Relaxed structures: CaSi2

In CaSi2, one Si atom in 16 (site 1 of 2) was replaced by Ga, In or Sn. All runs used one cell of 24 atoms, in which the atoms and the lattice relaxed.

Ga substituting for Si (site 1 of 2) in CaSi2 (R-3m), 1 in 16, relaxed in r2SCAN (VASP):
{"group": "R3m", "cell": {"a": 7.77, "c": 30.354}, "sites": [["Ca", "3a", 0, 0, 0.0795], ["Ca", "3a", 0, 0, 0.92], ["Ca", "9b", 0.0015, 0.5007, 0.9204], ["Ca", "9b", 0.1671, 0.3342, 0.4131], ["Ga", "3a", 0, 0, 0.6508], ["Si", "3a", 0, 0, 0.1822], ["Si", "3a", 0, 0, 0.3464], ["Si", "3a", 0, 0, 0.8176], ["Si", "9b", 0.0005, 0.5002, 0.3469], ["Si", "9b", 0.0038, 0.5019, 0.6542], ["Si", "9b", 0.1667, 0.3334, 0.1511], ["Si", "9b", 0.1668, 0.3336, 0.5156]]}

Sn substituting for Si (site 1 of 2) in CaSi2 (R-3m), 1 in 16, relaxed in r2SCAN (VASP):
{"group": "R3m", "cell": {"a": 7.806, "c": 30.739}, "sites": [["Ca", "3a", 0, 0, 0.4196], ["Ca", "3a", 0, 0, 0.5833], ["Ca", "9b", 0.0007, 0.5003, 0.5802], ["Ca", "9b", 0.0095, 0.5047, 0.4177], ["Si", "3a", 0, 0, 0.3172], ["Si", "3a", 0, 0, 0.6813], ["Si", "3a", 0, 0, 0.8463], ["Si", "9b", 0.0015, 0.5007, 0.153], ["Si", "9b", 0.1674, 0.3349, 0.0154], ["Si", "9b", 0.1679, 0.3359, 0.651], ["Si", "9b", 0.1759, 0.3519, 0.1829], ["Sn", "3a", 0, 0, 0.1517]]}

Sn substituting for Si (site 1 of 2) in CaSi2 (R-3m), 1 in 16, relaxed in PBEsol (VASP):
{"group": "R3m", "cell": {"a": 7.777, "c": 30.156}, "sites": [["Ca", "3a", 0, 0, 0.4202], ["Ca", "3a", 0, 0, 0.5829], ["Ca", "9b", 0.0012, 0.5006, 0.5795], ["Ca", "9b", 0.0103, 0.5052, 0.4182], ["Si", "3a", 0, 0, 0.3167], ["Si", "3a", 0, 0, 0.6816], ["Si", "3a", 0, 0, 0.846], ["Si", "9b", 0.001, 0.5005, 0.153], ["Si", "9b", 0.1676, 0.3351, 0.0159], ["Si", "9b", 0.1681, 0.3363, 0.6506], ["Si", "9b", 0.1763, 0.3526, 0.183], ["Sn", "3a", 0, 0, 0.1518]]}
